Relaxed structures: TaV2Si6

In TaV2Si6, one Ta atom in 4 was replaced by Nb, Hf or W. All runs used one cell of 36 atoms, in which the atoms and the lattice relaxed.

TaV2Si6 (C222), relaxed in HSE06:
{"group": "C222", "cell": {"a": 4.645, "b": 7.969, "c": 6.377}, "sites": [["Si", "4g", 0, 0.3386, 0], ["Si", "8l", 0.2374, 0.4156, 0.3404], ["Ta", "2a", 0, 0, 0], ["V", "4k", 0.25, 0.25, 0.669]]}

Nb substituting for Ta in TaV2Si6 (C222), 1 in 4, relaxed in r2SCAN:
{"group": "F222", "cell": {"a": 9.305, "b": 12.811, "c": 15.966}, "sites": [["Nb", "4a", 0, 0, 0], ["Si", "8g", 0, 0, 0.1691], ["Si", "8g", 0, 0, 0.3307], ["Si", "16k", 0.1187, 0.17, 0.2919], ["Si", "16k", 0.1187, 0.17, 0.7921], ["Si", "16k", 0.1311, 0.1699, 0.9581], ["Si", "16k", 0.1313, 0.1699, 0.4581], ["Si", "16k", 0.25, 0.0001, 0.0807], ["Ta", "4b", 0, 0, 0.5], ["Ta", "8i", 0.25, 0, 0.25], ["V", "16k", 0.1251, 0.1654, 0.625], ["V", "16k", 0.1254, 0.1658, 0.1252]]}

Nb substituting for Ta in TaV2Si6 (C222), 1 in 4, relaxed in PBEsol:
{"group": "F222", "cell": {"a": 9.276, "b": 12.8, "c": 15.933}, "sites": [["Nb", "4a", 0, 0, 0], ["Si", "8g", 0, 0, 0.1687], ["Si", "8g", 0, 0, 0.3311], ["Si", "16k", 0.1194, 0.1699, 0.2921], ["Si", "16k", 0.1195, 0.17, 0.7922], ["Si", "16k", 0.1302, 0.1699, 0.9581], ["Si", "16k", 0.1306, 0.1699, 0.458], ["Si", "16k", 0.2499, 0.0001, 0.0811], ["Ta", "4b", 0, 0, 0.5], ["Ta", "8i", 0.25, 0, 0.25], ["V", "16k", 0.1251, 0.1655, 0.625], ["V", "16k", 0.1254, 0.1658, 0.1252]]}

Nb substituting for Ta in TaV2Si6 (C222), 1 in 4, relaxed in HSE06:
{"group": "F222", "cell": {"a": 9.289, "b": 12.756, "c": 15.937}, "sites": [["Nb", "4a", 0, 0, 0], ["Si", "8g", 0, 0, 0.169], ["Si", "8g", 0, 0, 0.3307], ["Si", "16k", 0.1187, 0.1702, 0.7923], ["Si", "16k", 0.1187, 0.1702, 0.2922], ["Si", "16k", 0.1309, 0.17, 0.958], ["Si", "16k", 0.1314, 0.1701, 0.458], ["Si", "16k", 0.2498, 0.0001, 0.0806], ["Ta", "4b", 0, 0, 0.5], ["Ta", "8i", 0.25, 0, 0.25], ["V", "16k", 0.1252, 0.1655, 0.625], ["V", "16k", 0.1255, 0.1659, 0.1252]]}

Hf substituting for Ta in TaV2Si6 (C222), 1 in 4, relaxed in r2SCAN:
{"group": "F222", "cell": {"a": 9.331, "b": 12.84, "c": 16.011}, "sites": [["Hf", "4a", 0, 0, 0], ["Si", "8g", 0, 0, 0.1709], ["Si", "8g", 0, 0, 0.3307], ["Si", "16k", 0.1187, 0.1699, 0.2918], ["Si", "16k", 0.1191, 0.1701, 0.7919], ["Si", "16k", 0.1305, 0.1699, 0.4574], ["Si", "16k", 0.1316, 0.1718, 0.9571], ["Si", "16k", 0.2484, 0.0002, 0.5809], ["Ta", "4b", 0, 0, 0.5], ["Ta", "8i", 0.25, 0.0001, 0.75], ["V", "16k", 0.1243, 0.1654, 0.125], ["V", "16k", 0.1244, 0.1654, 0.6254]]}

Hf substituting for Ta in TaV2Si6 (C222), 1 in 4, relaxed in PBEsol:
{"group": "F222", "cell": {"a": 9.302, "b": 12.827, "c": 15.978}, "sites": [["Hf", "4a", 0, 0, 0], ["Si", "8g", 0, 0, 0.1704], ["Si", "8g", 0, 0, 0.331], ["Si", "16k", 0.1195, 0.1698, 0.2919], ["Si", "16k", 0.1197, 0.17, 0.7919], ["Si", "16k", 0.1299, 0.1699, 0.4574], ["Si", "16k", 0.1306, 0.1717, 0.9571], ["Si", "16k", 0.2486, 0.0002, 0.5813], ["Ta", "4b", 0, 0, 0.5], ["Ta", "8i", 0.25, 0.0001, 0.75], ["V", "16k", 0.1243, 0.1655, 0.125], ["V", "16k", 0.1244, 0.1654, 0.6254]]}

Hf substituting for Ta in TaV2Si6 (C222), 1 in 4, relaxed in HSE06:
{"group": "F222", "cell": {"a": 9.319, "b": 12.788, "c": 15.99}, "sites": [["Hf", "4a", 0, 0, 0], ["Si", "8g", 0, 0, 0.1709], ["Si", "8g", 0, 0, 0.3306], ["Si", "16k", 0.1187, 0.1701, 0.2921], ["Si", "16k", 0.1192, 0.1703, 0.7922], ["Si", "16k", 0.1304, 0.1703, 0.4569], ["Si", "16k", 0.1314, 0.1723, 0.9567], ["Si", "16k", 0.2483, 0.0002, 0.5808], ["Ta", "4b", 0, 0, 0.5], ["Ta", "8i", 0.25, 0.0002, 0.75], ["V", "16k", 0.1241, 0.1653, 0.125], ["V", "16k", 0.1243, 0.1652, 0.6255]]}

W substituting for Ta in TaV2Si6 (C222), 1 in 4, relaxed in r2SCAN:
{"group": "F222", "cell": {"a": 9.266, "b": 12.791, "c": 15.924}, "sites": [["Si", "8g", 0, 0, 0.1677], ["Si", "8g", 0, 0, 0.3307], ["Si", "16k", 0.1184, 0.1699, 0.7923], ["Si", "16k", 0.1189, 0.17, 0.292], ["Si", "16k", 0.1305, 0.1688, 0.9589], ["Si", "16k", 0.1315, 0.17, 0.4585], ["Si", "16k", 0.2489, 0.0006, 0.0807], ["Ta", "4b", 0, 0, 0.5], ["Ta", "8i", 0.25, 0, 0.25], ["V", "16k", 0.1263, 0.1653, 0.6246], ["V", "16k", 0.1264, 0.1663, 0.1253], ["W", "4a", 0, 0, 0]]}

W substituting for Ta in TaV2Si6 (C222), 1 in 4, relaxed in PBEsol:
{"group": "F222", "cell": {"a": 9.242, "b": 12.781, "c": 15.896}, "sites": [["Si", "8g", 0, 0, 0.1675], ["Si", "8g", 0, 0, 0.3311], ["Si", "16k", 0.1192, 0.1699, 0.7924], ["Si", "16k", 0.1196, 0.17, 0.2921], ["Si", "16k", 0.13, 0.1688, 0.9587], ["Si", "16k", 0.1307, 0.17, 0.4583], ["Si", "16k", 0.249, 0.0006, 0.0811], ["Ta", "4b", 0, 0, 0.5], ["Ta", "8i", 0.25, 0, 0.25], ["V", "16k", 0.1262, 0.1662, 0.1253], ["V", "16k", 0.1263, 0.1654, 0.6246], ["W", "4a", 0, 0, 0]]}

W substituting for Ta in TaV2Si6 (C222), 1 in 4, relaxed in HSE06:
{"group": "F222", "cell": {"a": 9.255, "b": 12.737, "c": 15.898}, "sites": [["Si", "8g", 0, 0, 0.1674], ["Si", "8g", 0, 0, 0.3307], ["Si", "16k", 0.1182, 0.1701, 0.7925], ["Si", "16k", 0.1189, 0.1701, 0.2921], ["Si", "16k", 0.1308, 0.1689, 0.9589], ["Si", "16k", 0.1313, 0.1701, 0.4584], ["Si", "16k", 0.2489, 0.0008, 0.0807], ["Ta", "4b", 0, 0, 0.5], ["Ta", "8i", 0.25, 0, 0.75], ["V", "16k", 0.1266, 0.1654, 0.6246], ["V", "16k", 0.1271, 0.1666, 0.1255], ["W", "4a", 0, 0, 0]]}
